Relaxed structures: CaHg

In CaHg, every Ca atom was replaced by Li, Sr or Ba. Each began in the structure of CaHg, and the atoms and the lattice relaxed within its symmetry.

BaHg (Pm-3m), relaxed in PBE (VASP):
{"group": "Pm-3m", "cell": {"a": 4.22}, "sites": [["Ba", "1a", 0, 0, 0], ["Hg", "1b", 0.5, 0.5, 0.5]]}

SrHg (Pm-3m), held on the lattice of CaHg, relaxed in PBE (VASP):
{"group": "Pm-3m", "cell": {"a": 3.801}, "sites": [["Hg", "1b", 0.5, 0.5, 0.5], ["Sr", "1a", 0, 0, 0]]}
